Relaxed structures: Pb2SnTiO6

In Pb2SnTiO6, every Ti atom was replaced by Nb or Hf. Each began in the structure of Pb2SnTiO6, and the atoms and the lattice relaxed within its symmetry.

Pb2SnNbO6 (P4/mmm), unstable to distortion according to a learned potential, relaxed in PBE (Quantum ESPRESSO):
{"group": "P4/mmm", "cell": {"a": 5.871, "c": 4.128}, "sites": [["Nb", "1c", 0.5, 0.5, 0], ["O", "1b", 0, 0, 0.5], ["O", "1d", 0.5, 0.5, 0.5], ["O", "4j", 0.2594, 0.2594, 0], ["Pb", "2e", 0, 0.5, 0.5], ["Sn", "1a", 0, 0, 0]]}

Pb2SnHfO6 (P4/mmm), unstable to distortion according to a learned potential, relaxed in PBE (Quantum ESPRESSO):
{"group": "P4/mmm", "cell": {"a": 5.84, "c": 4.161}, "sites": [["Hf", "1c", 0.5, 0.5, 0], ["O", "1b", 0, 0, 0.5], ["O", "1d", 0.5, 0.5, 0.5], ["O", "4j", 0.2493, 0.2493, 0], ["Pb", "2e", 0, 0.5, 0.5], ["Sn", "1a", 0, 0, 0]]}

Pb2SnHfO6 (P4/mmm), held on the lattice of Pb2SnTiO6, relaxed in PBE (Quantum ESPRESSO):
{"group": "P4/mmm", "cell": {"a": 5.709, "c": 4.065}, "sites": [["Hf", "1c", 0.5, 0.5, 0], ["O", "1b", 0, 0, 0.5], ["O", "1d", 0.5, 0.5, 0.5], ["O", "4j", 0.2489, 0.2489, 0], ["Pb", "2e", 0, 0.5, 0.5], ["Sn", "1a", 0, 0, 0]]}
